Relaxed structures: PdAu2In

In PdAu2In, every Pd atom was replaced by Ni or Cu. Each began in the structure of PdAu2In, and the atoms and the lattice relaxed within its symmetry.

PdAu2In (P4/mmm), relaxed in r2SCAN+rVV10 (VASP):
{"group": "P4/mmm", "cell": {"a": 4.074, "c": 4.167}, "sites": [["Au", "2e", 0, 0.5, 0.5], ["In", "1c", 0.5, 0.5, 0], ["Pd", "1a", 0, 0, 0]]}

PdAu2In (P4/mmm), relaxed in MS0 (VASP):
{"group": "P4/mmm", "cell": {"a": 4.043, "c": 4.137}, "sites": [["Au", "2e", 0, 0.5, 0.5], ["In", "1c", 0.5, 0.5, 0], ["Pd", "1a", 0, 0, 0]]}

PdAu2In (P4/mmm), relaxed in vdW-DF-C09 (SIESTA):
{"group": "P4/mmm", "cell": {"a": 4.076, "c": 4.182}, "sites": [["Au", "2e", 0, 0.5, 0.5], ["In", "1c", 0.5, 0.5, 0], ["Pd", "1a", 0, 0, 0]]}

NiAu2In (P4/mmm), relaxed in MS0 (VASP):
{"group": "P4/mmm", "cell": {"a": 4.005, "c": 3.976}, "sites": [["Au", "2e", 0, 0.5, 0.5], ["In", "1c", 0.5, 0.5, 0], ["Ni", "1a", 0, 0, 0]]}

NiAu2In (P4/mmm), relaxed in vdW-DF-C09 (SIESTA):
{"group": "P4/mmm", "cell": {"a": 4.044, "c": 4.016}, "sites": [["Au", "2e", 0, 0.5, 0.5], ["In", "1c", 0.5, 0.5, 0], ["Ni", "1a", 0, 0, 0]]}

CuAu2In (P4/mmm), relaxed in r2SCAN+rVV10 (VASP):
{"group": "P4/mmm", "cell": {"a": 4.188, "c": 3.836}, "sites": [["Au", "2e", 0, 0.5, 0.5], ["Cu", "1a", 0, 0, 0], ["In", "1c", 0.5, 0.5, 0]]}

CuAu2In (P4/mmm), relaxed in MS0 (VASP):
{"group": "P4/mmm", "cell": {"a": 4.079, "c": 3.938}, "sites": [["Au", "2e", 0, 0.5, 0.5], ["Cu", "1a", 0, 0, 0], ["In", "1c", 0.5, 0.5, 0]]}

CuAu2In (P4/mmm), relaxed in vdW-DF-C09 (SIESTA):
{"group": "P4/mmm", "cell": {"a": 4.186, "c": 3.864}, "sites": [["Au", "2e", 0, 0.5, 0.5], ["Cu", "1a", 0, 0, 0], ["In", "1c", 0.5, 0.5, 0]]}

NiAu2In (P4/mmm), held on the lattice of PdAu2In, spin-polarized, relaxed in r2SCAN (our DFT code):
{"group": "P4/mmm", "cell": {"a": 4.079, "c": 4.195}, "sites": [["Au", "2e", 0, 0.5, 0.5], ["In", "1c", 0.5, 0.5, 0], ["Ni", "1a", 0, 0, 0]]}

NiAu2In (P4/mmm), held on the lattice of PdAu2In, spin-polarized, relaxed in PBEsol (our DFT code):
{"group": "P4/mmm", "cell": {"a": 4.049, "c": 4.156}, "sites": [["Au", "2e", 0, 0.5, 0.5], ["In", "1c", 0.5, 0.5, 0], ["Ni", "1a", 0, 0, 0]]}

NiAu2In (P4/mmm), held on the lattice of PdAu2In, spin-polarized, relaxed in r2SCAN+rVV10 (VASP):
{"group": "P4/mmm", "cell": {"a": 4.074, "c": 4.167}, "sites": [["Au", "2e", 0, 0.5, 0.5], ["In", "1c", 0.5, 0.5, 0], ["Ni", "1a", 0, 0, 0]]}

NiAu2In (P4/mmm), held on the lattice of PdAu2In, spin-polarized, relaxed in MS0 (VASP):
{"group": "P4/mmm", "cell": {"a": 4.043, "c": 4.137}, "sites": [["Au", "2e", 0, 0.5, 0.5], ["In", "1c", 0.5, 0.5, 0], ["Ni", "1a", 0, 0, 0]]}

NiAu2In (P4/mmm), held on the lattice of PdAu2In, spin-polarized, relaxed in vdW-DF-C09 (SIESTA):
{"group": "P4/mmm", "cell": {"a": 4.075, "c": 4.183}, "sites": [["Au", "2e", 0, 0.5, 0.5], ["In", "1c", 0.5, 0.5, 0], ["Ni", "1a", 0, 0, 0]]}
